Relaxed structures: Sm2Ru2O7

In Sm2Ru2O7, one O atom in 28 (next to 4 Sm) was replaced by N, S or Cl. All runs used one cell of 44 atoms, in which the atoms and the lattice relaxed.

Sm2Ru2O7 (Fd-3m), spin-polarized, relaxed in PBEsol:
{"group": "Fd-3m", "origin": 2, "cell": {"a": 10.188}, "sites": [["O", "8b", 0.125, 0.125, 0.625], ["O", "48f", 0.0783, 0.375, 0.375], ["Ru", "16c", 0, 0, 0], ["Sm", "16d", 0, 0, 0.5]]}

N substituting for O (next to 4 Sm) in Sm2Ru2O7 (Fd-3m), 1 in 28, spin-polarized, relaxed in PBEsol:
{"group": "P-4m2", "cell": {"a": 7.201, "c": 10.184}, "sites": [["N", "1b", 0.5, 0.5, 0], ["O", "1d", 0, 0, 0.5], ["O", "2e", 0, 0, 0.204], ["O", "2f", 0.5, 0.5, 0.2984], ["O", "2g", 0, 0.5, 0.0486], ["O", "2g", 0, 0.5, 0.4541], ["O", "2g", 0, 0.5, 0.7509], ["O", "4h", 0.2023, 0.2023, 0], ["O", "4i", 0.2963, 0.2963, 0.5], ["O", "8l", 0.2023, 0.2969, 0.2505], ["Ru", "4j", 0, 0.25, 0.1251], ["Ru", "4k", 0.25, 0.5, 0.3751], ["Sm", "4j", 0, 0.2501, 0.6255], ["Sm", "4k", 0.2519, 0.5, 0.8764]]}
